Relaxed structures: Ge3Sn3N8

In Ge3Sn3N8, one Ge atom in 6 (site 1 of 3) was replaced by Al, Ga or Sb. All runs used one cell of 28 atoms, in which the atoms and the lattice relaxed.

Al substituting for Ge (site 1 of 3) in Ge3Sn3N8 (Pm), 1 in 6, spin-polarized, relaxed in PBEsol:
28
Lattice="0 -6.4993 0 8.4624 0 0.0834 -4.1587 3.2496 7.3294" pbc="T T T"
N 5.859 -3.25 0.367
N 5.847 0 0.378
Ge 5.709 -4.87 1.291
Ge 5.709 -1.629 1.291
Ge 2.484 -4.887 1.675
Ge 2.484 -1.612 1.675
N 1.615 -3.25 2.157
N 1.614 0 2.192
N 4.217 -4.863 2.367
N 4.217 -1.637 2.367
N -1.399 -4.874 2.484
N -1.399 -1.625 2.484
Sn -0.298 -3.25 2.967
Sn -0.305 0 2.995
Sn 4.714 -1.616 4.355
Sn 4.714 1.616 4.355
N -0.057 -3.25 5.001
N 2.785 -1.631 5.005
N -0.046 0 4.999
N 2.785 1.631 5.005
N 5.557 -3.25 5.144
N 5.564 0 5.121
Sn 1.857 -3.25 5.674
Sn 1.856 0 5.653
Ge -1.472 -3.25 6.229
Al -1.471 0 6.205
N -1.447 -1.642 7.172
N -1.447 1.642 7.172

Sb substituting for Ge (site 1 of 3) in Ge3Sn3N8 (Pm), 1 in 6, relaxed in PBEsol:
28
Lattice="0 -6.6379 0 8.5112 0 -0.0491 -4.2974 3.319 7.3723" pbc="T T T"
N 5.49 -3.319 0.215
N 5.647 0 0.299
Ge 5.593 -4.976 1.186
Ge 5.593 -1.662 1.186
Ge 2.414 -5.005 1.712
Ge 2.414 -1.633 1.712
N 1.561 -3.319 2.148
N 1.578 0 2.245
N 4.152 -4.973 2.329
N 7.108 -4.953 2.258
N 4.152 -1.665 2.329
N 7.108 -1.685 2.258
Sn -0.421 0 2.846
Sn -0.394 -3.319 2.958
Sn 4.676 -1.669 4.286
Sn 4.676 1.669 4.286
N -2.801 -3.319 4.838
N -2.818 0 4.846
N 0.022 0 4.844
N -0.062 -3.319 4.983
N 2.924 -1.677 5.3
N 2.924 1.677 5.3
Sn 1.893 0 5.629
Sn 1.838 -3.319 5.69
Ge -1.499 -3.319 6.155
Sb -1.375 0 6.268
N -1.701 -1.795 7.208
N -1.701 1.795 7.208
